Relaxed structures: LiZnP

In LiZnP, every Li atom was replaced by Na or Cu. Each began in the structure of LiZnP, and the atoms and the lattice relaxed within its symmetry.

NaZnP (F-43m), relaxed in r2SCAN (GPAW):
{"group": "F-43m", "cell": {"a": 6.078}, "sites": [["Na", "4d", 0.25, 0.25, 0.75], ["P", "4a", 0, 0, 0], ["Zn", "4c", 0.25, 0.25, 0.25]]}

CuZnP (F-43m), relaxed in r2SCAN (GPAW):
{"group": "F-43m", "cell": {"a": 5.635}, "sites": [["Cu", "4d", 0.25, 0.25, 0.75], ["P", "4a", 0, 0, 0], ["Zn", "4c", 0.25, 0.25, 0.25]]}
